Crystal record: SnIrSSe3 (Pm)

This crystal was derived from ZrPtSSe3 (Pm; itself made from PtSe2 by substitution) by replacing Zr by Sn, then replacing Pt by Ti, then replacing Ti by Ir.

We optimised the atoms and lattice with plane-wave r2SCAN+rVV10 in our DFT code, keeping the symmetry. We then ran the hybrid HSE06 (VASP) on the result. For comparison we relaxed it with rVV10 (our DFT code) and optB86b-vdW (VASP).

Computing times, on virtual CPUs of a shared AMD EPYC server
Method | k-points | One run
r2SCAN+rVV10 (our DFT code) | 6×11×6 | 2.1 min on 1 CPU
rVV10 (our DFT code) | 6×11×6 | 90 s on 1 CPU
optB86b-vdW (VASP) | 6×11×6 | not given
r2SCAN (our DFT code) | 6×11×6 | 74 s on 1 CPU
HSE06 (VASP) | 6×10×6 | not given
One run is the wall time to compute the 6-atom cell from scratch, at fixed geometry with those k-points, plus any analysis of its bands, orbitals and charges, which differs between methods. HSE06 (VASP) takes its exact exchange from every second k-point along each axis.

The formation energy's elemental references include the S8 molecule. HSE06 tends to make a metal's bands too wide and its moments too large, so a GGA is often nearer to measurement. The density of states is a broadened average over interpolated bands, and can be 20% or more from the value at the Fermi level itself.

Property | Method and value
Formation energy (eV/atom) | r2SCAN+rVV10 gives −0.431, rVV10 gives −0.346, optB86b-vdW gives −0.390
Volume per atom (Å³) | r2SCAN+rVV10 gives 21.54, rVV10 gives 22.65, optB86b-vdW gives 21.59
Bulk modulus (GPa) | r2SCAN+rVV10 gives 57, rVV10 gives 54
Density of states at E_F (states/eV per atom) | r2SCAN+rVV10 gives 0.43, HSE06 gives 0.31, rVV10 gives 0.48, optB86b-vdW gives 0.44
Shear modulus (GPa) | r2SCAN+rVV10 gives 30, rVV10 gives 27
Highest phonon at Γ (cm⁻¹) | rVV10 gives 275

It has no band gap in r2SCAN+rVV10, and the states at the Fermi level are mainly Se p and Ir d. It has none in HSE06 either.

At 0 K, rVV10 finds no imaginary vibration at the zone centre.

The crystal is monoclinic (Pm). Its primitive cell in extended XYZ format, in Å:
6
Lattice="5.2665 0 0.0354 0 3.7294 0 0.0437 0 6.5802" pbc="T T T"
S 1.242 0 4.244
Se 3.986 0 2.361
Se 1.503 1.865 1.307
Se 3.833 1.865 5.331
Sn 0.065 0 6.546
Ir 0.056 1.865 3.313